Relaxed structures: Zr2WMoC4

One point defect at a time was put into Zr2WMoC4: C vacancy (next to 1 Mo, 2 W and 3 Zr); Zr vacancy (site 1 of 2); Mo vacancy. The perfect cell has 32 atoms. Its lattice was held, and the atoms relaxed.

A neutral C vacancy (next to 1 Mo, 2 W and 3 Zr) in Zr2WMoC4 (P2/m), 32-atom cell, relaxed in r2SCAN:
31
Lattice="-3.6808 0 -5.2266 5.521 6.374 0.0002 5.521 -6.374 0.0002" pbc="T T T"
W 1.948 -3.095 -5.168
Mo 4.584 -1.655 -5.215
Mo -0.937 -1.532 -5.215
Mo -1.027 1.594 -5.196
Mo 4.472 1.594 -5.155
W 1.948 6.282 -5.168
C 0.015 -3.215 -4.055
C 5.536 0.028 -4.055
C 2.721 -4.781 -4.008
C 2.759 -1.616 -3.967
C 0.003 -0.002 -4.019
C 2.755 1.594 -3.999
C 0.003 3.189 -4.019
C 2.759 4.803 -3.967
Zr 0.972 1.594 -2.726
Zr 6.459 1.594 -2.677
Zr 3.659 -3.157 -2.625
Zr 0.903 -1.584 -2.613
Zr 6.424 -1.603 -2.612
Zr 3.693 -0.013 -2.577
Zr 3.693 3.2 -2.577
Zr 3.659 6.344 -2.625
C 7.33 -3.204 -1.248
C 4.618 -1.611 -1.216
C 1.809 0.017 -1.248
C 7.343 0.005 -1.222
C 4.639 1.594 -1.191
C 7.343 3.182 -1.222
C 4.618 4.798 -1.216
W 5.553 -0.054 -0.027
W 5.553 3.241 -0.027

A neutral C vacancy (next to 1 Mo, 2 W and 3 Zr) in Zr2WMoC4 (P2/m), 32-atom cell, relaxed in PBEsol:
31
Lattice="-3.6575 0 -5.1881 5.4852 6.3305 0.0008 5.4852 -6.3305 0.0008" pbc="T T T"
Mo 4.558 -1.618 -5.184
Mo -0.927 -1.547 -5.184
Mo -1.001 1.583 -5.161
W 1.917 -3.081 -5.131
Mo 4.447 1.583 -5.121
W 1.917 6.247 -5.131
C 2.706 -4.748 -3.98
C 0.014 -3.19 -4.023
C 0.005 0 -3.991
C 5.499 0.025 -4.022
C 2.733 1.583 -3.966
C 0.005 3.165 -3.991
C 2.743 -1.606 -3.942
C 2.743 4.771 -3.942
Zr 0.966 1.583 -2.686
Zr 3.639 -3.138 -2.616
Zr 0.898 -1.574 -2.59
Zr 6.383 -1.591 -2.589
Zr 3.668 -0.013 -2.564
Zr 6.416 1.583 -2.642
Zr 3.668 3.179 -2.564
Zr 3.639 6.304 -2.616
C 7.287 -3.179 -1.232
C 4.582 -1.601 -1.208
C 1.802 0.014 -1.233
C 7.304 0.006 -1.213
C 4.6 1.583 -1.181
C 7.304 3.159 -1.213
C 4.582 4.766 -1.208
W 5.506 -0.044 -0.015
W 5.506 3.209 -0.015

A neutral Zr vacancy (site 1 of 2) in Zr2WMoC4 (P2/m), 32-atom cell, relaxed in r2SCAN:
{"group": "C2/m", "cell": {"a": 11.042, "b": 12.748, "c": 6.393, "beta": 125.16}, "sites": [["C", "4i", 0.2422, 0.5, 0.2297], ["C", "4i", 0.2426, 0, 0.2344], ["C", "8j", 0.0011, 0.3752, 0.7616], ["C", "8j", 0.0095, 0.126, 0.7763], ["C", "8j", 0.2414, 0.2515, 0.2321], ["Mo", "8j", 0.2367, 0.1163, 0.9836], ["W", "2a", 0, 0, 0], ["W", "2b", 0, 0.5, 0], ["W", "4g", 0, 0.2636, 0], ["Zr", "2d", 0, 0.5, 0.5], ["Zr", "4h", 0, 0.2484, 0.5], ["Zr", "8j", 0.2394, 0.1229, 0.4911]]}

A neutral Zr vacancy (site 1 of 2) in Zr2WMoC4 (P2/m), 32-atom cell, relaxed in PBEsol:
{"group": "C2/m", "cell": {"a": 10.97, "b": 12.661, "c": 6.348, "beta": 125.19}, "sites": [["C", "4i", 0.2429, 0, 0.2338], ["C", "4i", 0.2441, 0.5, 0.2306], ["C", "8j", 0.0021, 0.3751, 0.7627], ["C", "8j", 0.0089, 0.1252, 0.7751], ["C", "8j", 0.2422, 0.251, 0.232], ["Mo", "8j", 0.241, 0.1191, 0.9886], ["W", "2a", 0, 0, 0], ["W", "2b", 0, 0.5, 0], ["W", "4g", 0, 0.2593, 0], ["Zr", "2d", 0, 0.5, 0.5], ["Zr", "4h", 0, 0.2479, 0.5], ["Zr", "8j", 0.2417, 0.123, 0.4941]]}

A neutral Mo vacancy in Zr2WMoC4 (P2/m), 32-atom cell, relaxed in r2SCAN:
{"group": "C2/m", "cell": {"a": 11.042, "b": 12.748, "c": 6.393, "beta": 125.16}, "sites": [["C", "4i", 0.2454, 0, 0.2315], ["C", "4i", 0.2475, 0.5, 0.2293], ["C", "8j", 0.0051, 0.1234, 0.7675], ["C", "8j", 0.01, 0.3704, 0.7648], ["C", "8j", 0.246, 0.2504, 0.2335], ["Mo", "2a", 0, 0, 0], ["Mo", "4g", 0, 0.2515, 0], ["W", "8j", 0.2392, 0.3769, 0.9977], ["Zr", "2c", 0, 0, 0.5], ["Zr", "2d", 0, 0.5, 0.5], ["Zr", "4h", 0, 0.2432, 0.5], ["Zr", "8j", 0.2436, 0.3753, 0.4927]]}

A neutral Mo vacancy in Zr2WMoC4 (P2/m), 32-atom cell, relaxed in PBEsol:
{"group": "C2/m", "cell": {"a": 10.97, "b": 12.661, "c": 6.348, "beta": 125.19}, "sites": [["C", "4i", 0.245, 0, 0.2318], ["C", "4i", 0.2465, 0.5, 0.2285], ["C", "8j", 0.0055, 0.1236, 0.7676], ["C", "8j", 0.0096, 0.3712, 0.7666], ["C", "8j", 0.2458, 0.2501, 0.2337], ["Mo", "2a", 0, 0, 0], ["Mo", "4g", 0, 0.2515, 0], ["W", "8j", 0.2422, 0.3764, 0.9986], ["Zr", "2c", 0, 0, 0.5], ["Zr", "2d", 0, 0.5, 0.5], ["Zr", "4h", 0, 0.2443, 0.5], ["Zr", "8j", 0.2447, 0.3754, 0.4934]]}
